Relaxed structures: Zn2InSb2

In Zn2InSb2, every Zn atom was replaced by Cu or Ga. Each began in the structure of Zn2InSb2, and the atoms and the lattice relaxed within its symmetry.

Zn2InSb2 (P-3m1), relaxed in LDA (Quantum ESPRESSO):
{"group": "P-3m1", "cell": {"a": 4.26, "c": 7.463}, "sites": [["In", "1a", 0, 0, 0], ["Sb", "2d", "1/3", "2/3", 0.7542], ["Zn", "2d", "1/3", "2/3", 0.3922]]}

Zn2InSb2 (P-3m1), relaxed in OFR2 (VASP):
{"group": "P-3m1", "cell": {"a": 4.322, "c": 7.519}, "sites": [["In", "1a", 0, 0, 0], ["Sb", "2d", "1/3", "2/3", 0.7529], ["Zn", "2d", "1/3", "2/3", 0.3879]]}

Zn2InSb2 (P-3m1), relaxed in HSE06 (our DFT code):
{"group": "P-3m1", "cell": {"a": 4.383, "c": 7.611}, "sites": [["In", "1a", 0, 0, 0], ["Sb", "2d", "1/3", "2/3", 0.7516], ["Zn", "2d", "1/3", "2/3", 0.3845]]}

Cu2InSb2 (P-3m1), relaxed in PBEsol (our DFT code):
{"group": "P-3m1", "cell": {"a": 4.011, "c": 7.768}, "sites": [["Cu", "2d", "1/3", "2/3", 0.4155], ["In", "1a", 0, 0, 0], ["Sb", "2d", "1/3", "2/3", 0.7441]]}

Cu2InSb2 (P-3m1), relaxed in OFR2 (VASP):
{"group": "P-3m1", "cell": {"a": 4.034, "c": 7.711}, "sites": [["Cu", "2d", "1/3", "2/3", 0.4145], ["In", "1a", 0, 0, 0], ["Sb", "2d", "1/3", "2/3", 0.7455]]}

Cu2InSb2 (P-3m1), relaxed in r2SCAN+SOC (our DFT code):
{"group": "P-3m1", "cell": {"a": 4.067, "c": 7.739}, "sites": [["Cu", "2d", "1/3", "2/3", 0.4143], ["In", "1a", 0, 0, 0], ["Sb", "2d", "1/3", "2/3", 0.745]]}

Cu2InSb2 (P-3m1), relaxed in HSE06 (our DFT code):
{"group": "P-3m1", "cell": {"a": 4.081, "c": 7.718}, "sites": [["Cu", "2d", "1/3", "2/3", 0.414], ["In", "1a", 0, 0, 0], ["Sb", "2d", "1/3", "2/3", 0.7499]]}

Ga2InSb2 (P-3m1), relaxed in PBEsol (our DFT code):
{"group": "P-3m1", "cell": {"a": 4.609, "c": 7.193}, "sites": [["Ga", "2d", "1/3", "2/3", 0.3652], ["In", "1a", 0, 0, 0], ["Sb", "2d", "1/3", "2/3", 0.7589]]}

Ga2InSb2 (P-3m1), relaxed in LDA (Quantum ESPRESSO):
{"group": "P-3m1", "cell": {"a": 4.557, "c": 7.108}, "sites": [["Ga", "2d", "1/3", "2/3", 0.3653], ["In", "1a", 0, 0, 0], ["Sb", "2d", "1/3", "2/3", 0.7599]]}

Ga2InSb2 (P-3m1), relaxed in OFR2 (VASP):
{"group": "P-3m1", "cell": {"a": 4.581, "c": 7.291}, "sites": [["Ga", "2d", "1/3", "2/3", 0.3662], ["In", "1a", 0, 0, 0], ["Sb", "2d", "1/3", "2/3", 0.7539]]}

Ga2InSb2 (P-3m1), relaxed in r2SCAN+SOC (our DFT code):
{"group": "P-3m1", "cell": {"a": 4.608, "c": 7.487}, "sites": [["Ga", "2d", "1/3", "2/3", 0.3684], ["In", "1a", 0, 0, 0], ["Sb", "2d", "1/3", "2/3", 0.7485]]}

Ga2InSb2 (P-3m1), relaxed in HSE06 (our DFT code):
{"group": "P-3m1", "cell": {"a": 4.635, "c": 7.417}, "sites": [["Ga", "2d", "1/3", "2/3", 0.3663], ["In", "1a", 0, 0, 0], ["Sb", "2d", "1/3", "2/3", 0.7503]]}

Cu2InSb2 (P-3m1), held on the lattice of Zn2InSb2, relaxed in r2SCAN (our DFT code):
{"group": "P-3m1", "cell": {"a": 4.362, "c": 7.597}, "sites": [["Cu", "2d", "1/3", "2/3", 0.4007], ["In", "1a", 0, 0, 0], ["Sb", "2d", "1/3", "2/3", 0.7368]]}

Cu2InSb2 (P-3m1), held on the lattice of Zn2InSb2, relaxed in PBEsol (our DFT code):
{"group": "P-3m1", "cell": {"a": 4.317, "c": 7.539}, "sites": [["Cu", "2d", "1/3", "2/3", 0.3998], ["In", "1a", 0, 0, 0], ["Sb", "2d", "1/3", "2/3", 0.7367]]}

Cu2InSb2 (P-3m1), held on the lattice of Zn2InSb2, relaxed in OFR2 (VASP):
{"group": "P-3m1", "cell": {"a": 4.322, "c": 7.519}, "sites": [["Cu", "2d", "1/3", "2/3", 0.4008], ["In", "1a", 0, 0, 0], ["Sb", "2d", "1/3", "2/3", 0.7387]]}

Cu2InSb2 (P-3m1), held on the lattice of Zn2InSb2, relaxed in r2SCAN+SOC (our DFT code):
{"group": "P-3m1", "cell": {"a": 4.368, "c": 7.577}, "sites": [["Cu", "2d", "1/3", "2/3", 0.4005], ["In", "1a", 0, 0, 0], ["Sb", "2d", "1/3", "2/3", 0.7375]]}

Cu2InSb2 (P-3m1), held on the lattice of Zn2InSb2, relaxed in HSE06 (our DFT code):
{"group": "P-3m1", "cell": {"a": 4.383, "c": 7.613}, "sites": [["Cu", "2d", "1/3", "2/3", 0.4022], ["In", "1a", 0, 0, 0], ["Sb", "2d", "1/3", "2/3", 0.7426]]}
